Relaxed structures: Sc2Se3

Films of Sc2Se3 with (010) faces were cut to different thicknesses. Each has the bulk's composition, and bare surfaces. The in-plane lattice was held at the bulk's, and all atoms relaxed.

The (010) surface of Sc2Se3 (Fddd), 5.4 Å film, relaxed in HSE06:
20
Lattice="12.16 -0.0057 0 -2.4521 7.3284 0 0 0 15.6941" pbc="T T F"
Se 7.857 0.457 6.186
Se 1.851 6.866 6.186
Se -0.565 1.714 6.366
Se 3.143 3.001 6.43
Se 6.565 4.321 6.43
Se 10.273 5.609 6.366
Sc 1.849 0.557 6.653
Sc 7.859 6.766 6.653
Sc 5.576 1.726 6.764
Sc 4.132 5.597 6.764
Sc 11.438 1.93 8.93
Sc -1.73 5.393 8.93
Sc 3.005 3.105 9.041
Sc 6.703 4.218 9.041
Se 1.711 0.66 9.265
Se 5.419 1.947 9.328
Se 4.289 5.375 9.328
Se 7.997 6.663 9.265
Se 9.157 3.199 9.508
Se 0.551 4.124 9.508

The (010) surface of Sc2Se3 (Fddd), 5.4 Å film, relaxed in PBEsol:
20
Lattice="11.996 -0.0005 0 -2.416 7.2204 0 0 0 15.6941" pbc="T T F"
Se 7.765 0.498 6.223
Se 1.815 6.722 6.223
Se -0.558 1.718 6.377
Se 3.076 2.974 6.439
Se 6.504 4.246 6.439
Se 10.138 5.502 6.377
Sc 1.829 0.546 6.658
Sc 7.751 6.674 6.658
Sc 5.482 1.703 6.773
Sc 4.098 5.517 6.773
Sc 11.304 1.906 8.922
Sc -1.724 5.314 8.922
Sc 2.961 3.064 9.036
Sc 6.619 4.156 9.036
Se 1.714 0.636 9.255
Se 5.348 1.892 9.318
Se 4.232 5.328 9.318
Se 7.866 6.584 9.255
Se 9.021 3.112 9.472
Se 0.559 4.108 9.472

The (010) surface of Sc2Se3 (Fddd), 5.4 Å film, relaxed in r2SCAN:
20
Lattice="12.1704 -0.002 0 -2.452 7.328 0 0 0 15.6941" pbc="T T F"
Se 7.866 0.473 6.206
Se 1.852 6.853 6.206
Se -0.565 1.718 6.368
Se 3.139 3.007 6.434
Se 6.579 4.319 6.434
Se 10.284 5.609 6.368
Sc 1.856 0.555 6.651
Sc 7.862 6.771 6.651
Sc 5.576 1.727 6.765
Sc 4.142 5.599 6.765
Sc 11.454 1.934 8.93
Sc -1.735 5.392 8.93
Sc 3.003 3.108 9.044
Sc 6.715 4.218 9.044
Se 1.72 0.656 9.26
Se 5.424 1.946 9.326
Se 4.294 5.381 9.326
Se 7.998 6.67 9.26
Se 9.163 3.188 9.488
Se 0.555 4.138 9.488

The (010) surface of Sc2Se3 (Fddd), 8.0 Å film, relaxed in HSE06:
30
Lattice="12.16 -0.0057 0 -2.4521 7.3284 0 0 0 18.3744" pbc="T T F"
Se 7.847 0.436 6.045
Se 1.861 6.887 6.045
Se -0.551 1.727 6.5
Se 3.162 2.991 6.468
Se 6.546 4.331 6.468
Se 10.259 5.596 6.5
Sc 5.594 1.746 6.585
Sc 4.114 5.577 6.585
Sc 1.807 0.539 6.658
Sc 7.9 6.784 6.658
Se 9.098 3.065 9.118
Se 0.61 4.257 9.118
Sc -0.607 1.834 9.187
Se 5.462 1.845 9.187
Sc 3.018 3.047 9.187
Sc 6.689 4.276 9.187
Se 4.246 5.478 9.187
Sc 10.315 5.489 9.187
Se 1.823 0.631 9.257
Se 7.885 6.691 9.257
Sc 9.166 3.001 11.717
Sc 0.542 4.322 11.717
Sc 5.416 1.686 11.789
Sc 4.292 5.637 11.789
Se -0.627 1.953 11.874
Se 3.1 3.178 11.906
Se 6.608 4.144 11.906
Se 10.335 5.369 11.874
Se 7.755 0.71 12.329
Se 1.953 6.613 12.329

The (010) surface of Sc2Se3 (Fddd), 8.0 Å film, relaxed in PBEsol:
30
Lattice="11.996 -0.0005 0 -2.416 7.2204 0 0 0 18.3744" pbc="T T F"
Se 7.759 0.477 6.105
Se 1.821 6.743 6.105
Se -0.547 1.731 6.528
Se 3.09 2.961 6.49
Se 6.49 4.259 6.49
Se 10.127 5.489 6.528
Sc 5.5 1.725 6.614
Sc 4.08 5.495 6.614
Sc 1.788 0.53 6.69
Sc 7.792 6.69 6.69
Se 8.968 2.998 9.097
Se 0.612 4.222 9.097
Sc -0.591 1.809 9.187
Se 5.4 1.788 9.187
Sc 2.974 3.002 9.187
Sc 6.606 4.217 9.187
Se 4.18 5.432 9.187
Sc 10.171 5.411 9.187
Se 1.821 0.606 9.278
Se 7.759 6.614 9.278
Sc 9.042 2.957 11.684
Sc 0.538 4.263 11.684
Sc 5.358 1.678 11.76
Se -0.603 1.898 11.846
Se 10.183 5.322 11.846
Sc 4.222 5.542 11.76
Se 3.042 3.105 11.885
Se 6.538 4.115 11.885
Se 7.691 0.678 12.269
Se 1.889 6.542 12.269

The (010) surface of Sc2Se3 (Fddd), 8.0 Å film, relaxed in r2SCAN:
30
Lattice="12.1704 -0.002 0 -2.452 7.328 0 0 0 18.3744" pbc="T T F"
Se 7.857 0.455 6.068
Se 1.861 6.871 6.068
Se -0.554 1.729 6.499
Se 3.157 2.998 6.467
Se 6.561 4.328 6.467
Se 10.272 5.597 6.499
Sc 5.592 1.747 6.588
Sc 4.126 5.579 6.588
Sc 1.812 0.541 6.651
Sc 7.907 6.785 6.651
Se 9.108 3.066 9.123
Se 0.611 4.26 9.123
Sc -0.611 1.833 9.187
Se 5.468 1.844 9.187
Sc 3.016 3.046 9.187
Sc 6.702 4.28 9.187
Se 4.251 5.482 9.187
Sc 10.329 5.493 9.187
Se 1.825 0.63 9.251
Se 7.893 6.696 9.251
Sc 9.172 3.004 11.723
Sc 0.546 4.322 11.723
Sc 5.427 1.692 11.786
Sc 4.291 5.635 11.786
Se -0.628 1.95 11.875
Se 3.099 3.17 11.907
Se 6.619 4.156 11.907
Se 10.346 5.376 11.875
Se 7.775 0.701 12.306
Se 1.944 6.625 12.306

The (010) surface of Sc2Se3 (Fddd), 10.7 Å film, relaxed in HSE06:
40
Lattice="12.16 -0.0057 0 -2.4521 7.3284 0 0 0 21.0547" pbc="T T F"
Se 7.843 0.44 6.074
Se 1.864 6.883 6.074
Se -0.558 1.722 6.408
Se 3.163 2.998 6.447
Se 6.545 4.325 6.447
Se 10.266 5.601 6.408
Sc 1.834 0.556 6.59
Sc 5.587 1.747 6.646
Sc 4.121 5.575 6.646
Sc 7.874 6.767 6.59
Sc 11.528 1.841 9.035
Sc -1.821 5.482 9.035
Se 1.792 0.631 9.181
Se 5.464 1.862 9.24
Sc 3.038 3.052 9.169
Se 9.125 3.093 9.191
Se 0.583 4.23 9.191
Sc 6.67 4.27 9.169
Se 4.244 5.461 9.24
Se 7.916 6.692 9.181
Se -0.616 1.865 11.815
Se 10.324 5.458 11.815
Se 7.872 0.628 11.874
Sc 9.118 3.05 11.886
Se 3.045 3.096 11.864
Se 6.663 4.227 11.864
Sc 0.589 4.273 11.886
Se 1.836 6.695 11.874
Sc 5.448 1.844 12.019
Sc 4.259 5.479 12.019
Sc -0.493 1.75 14.409
Sc 10.201 5.572 14.409
Sc 7.914 0.553 14.464
Sc 1.794 6.769 14.464
Se 5.522 1.719 14.647
Se 9.243 2.995 14.607
Se 0.465 4.327 14.607
Se 4.186 5.603 14.647
Se 1.763 0.443 14.981
Se 7.944 6.88 14.981

The (010) surface of Sc2Se3 (Fddd), 10.7 Å film, relaxed in PBEsol:
40
Lattice="11.996 -0.0005 0 -2.416 7.2204 0 0 0 21.0547" pbc="T T F"
Se 7.754 0.482 6.156
Se 1.826 6.738 6.156
Se -0.553 1.725 6.453
Se 3.091 2.969 6.491
Se 6.489 4.251 6.491
Se 10.133 5.495 6.453
Sc 1.814 0.547 6.642
Sc 7.766 6.672 6.642
Sc 5.493 1.727 6.694
Sc 4.087 5.493 6.694
Sc 11.381 1.826 9.057
Sc -1.801 5.394 9.057
Se 1.793 0.607 9.222
Sc 2.995 3.008 9.194
Se 8.988 3.022 9.183
Se 0.592 4.198 9.183
Sc 6.585 4.212 9.194
Se 7.787 6.613 9.222
Se 5.401 1.805 9.261
Se 4.179 5.415 9.261
Se 7.79 0.607 11.833
Se -0.597 1.805 11.794
Se 10.177 5.415 11.794
Se 1.789 6.613 11.833
Se 2.99 3.022 11.872
Sc 8.993 3.008 11.861
Sc 0.587 4.212 11.861
Se 6.59 4.198 11.872
Sc 5.383 1.826 11.998
Sc 4.197 5.394 11.998
Sc 7.812 0.547 14.412
Sc -0.505 1.727 14.36
Sc 10.085 5.493 14.36
Sc 1.768 6.673 14.412
Se 5.445 1.724 14.601
Se 9.089 2.969 14.563
Se 0.491 4.251 14.563
Se 4.135 5.496 14.601
Se 1.756 0.483 14.899
Se 7.824 6.737 14.899

The (010) surface of Sc2Se3 (Fddd), 10.7 Å film, relaxed in r2SCAN:
40
Lattice="12.1704 -0.002 0 -2.452 7.328 0 0 0 21.0547" pbc="T T F"
Se 7.854 0.459 6.096
Se 1.864 6.867 6.096
Se -0.56 1.724 6.408
Se 3.158 3.004 6.445
Se 6.561 4.322 6.445
Se 10.278 5.602 6.408
Sc 1.841 0.558 6.586
Sc 5.586 1.749 6.646
Sc 4.132 5.577 6.646
Sc 7.878 6.768 6.586
Sc 11.536 1.846 9.034
Sc -1.817 5.48 9.034
Se 1.797 0.63 9.177
Se 5.469 1.862 9.238
Sc 3.037 3.053 9.167
Se 9.132 3.093 9.188
Se 0.586 4.233 9.188
Sc 6.682 4.273 9.167
Se 4.249 5.464 9.238
Se 7.922 6.696 9.177
Se -0.616 1.863 11.817
Se 10.334 5.463 11.817
Se 7.882 0.629 11.878
Se 3.047 3.094 11.867
Sc 9.122 3.052 11.888
Se 6.671 4.232 11.867
Sc 0.596 4.274 11.888
Se 1.837 6.697 11.878
Sc 5.45 1.847 12.021
Sc 4.268 5.479 12.021
Sc -0.499 1.75 14.408
Sc 10.218 5.576 14.408
Sc 7.926 0.557 14.469
Sc 1.792 6.769 14.469
Se 5.525 1.723 14.646
Se 9.243 3.003 14.61
Se 0.476 4.323 14.61
Se 4.193 5.603 14.646
Se 1.769 0.46 14.959
Se 7.95 6.866 14.959
